Magnetic moments of Fe6PbCSn3 (P63/mmc)

The starting structure is that of Rh6BSn4 (P63/mmc), with Rh replaced by Fe, B replaced by C, and the Sn on one of its sites replaced by Pb.

VASP relaxed the atoms and the lattice in PBE, with PBE PAW potentials (C, Fe_pv, Sn_d, Pb_d), a 520 eV cutoff, Gaussian smearing of 0.1 eV and 6×6×2 k-points along the computed cell's own vectors. The spins are collinear and spin–orbit coupling is left out, so no moment has an orbital part. An atom's moment is the part within a sphere round it, so the atoms' moments needn't add up to the cell's. In a test, such moments on V to Ni lay typically 0.2 to 0.4 μB from measured ordered moments. In a test, a search of spin orders like the one below ended with antiparallel spins for three in four known antiferromagnets, and with parallel ones for seven in eight ferromagnets.

Computing times, on virtual CPUs of a shared Intel Xeon server
Method | k-points | Work | Runs | Total CPU time
PBE (VASP) | 6×6×2 | 1 cell of 22 atoms, relaxed | 5 | 7 h
A total includes any relaxation, mostly from another method's geometry, and further runs for band edges, spin states, other properties or references, whose cells and meshes can differ.

The PBE formation energy is against the pure elements, each relaxed by the same method, and has no fitted corrections. In a test on known compounds, such values lay typically 0.05 eV per atom from measured enthalpies, and over 0.18 in one case of ten.

Property | Method and value
Net spin moment of the 22-atom cell | PBE gives 21.86 μB
Formation energy | PBE gives 0.090 eV/atom
Volume | PBE gives 15.50 Å³ per atom

In PBE the state given has parallel spins, and no gap or one of under 0.1 eV. Its spins started with sizes of 3 μB on Fe. The crystal was first relaxed from a start with parallel spins, and two other patterns of signs were then tried at that geometry. The first state is the one given. The nearest other had antiparallel spins that cancel, and lay 2 meV per atom of Fe above it. So small a difference leaves the true order open. The relaxation kept the symmetry of the atoms and their starting spins. Any distortions of under 0.02 Å were then averaged out.

As the formation energy is positive, the crystal is unstable against its elements in this method.

The crystal is hexagonal, P63/mmc (No. 194), with a = 5.415 Å, c = 13.426 Å. These and the sites are of the conventional cell, and the computed one has 22 atoms.

Element | Site | Position | Spin moment in PBE (μB)
C | 2a | 0, 0, 0 | −0.15
Fe | 12k | 0.3422, 0.1711, 0.0786 | 1.94
Sn | 2d | 2/3, 1/3, 1/4 | −0.09
Sn | 4f | 1/3, 2/3, 0.0964 | −0.11
Pb | 2b | 0, 0, 1/4 | −0.05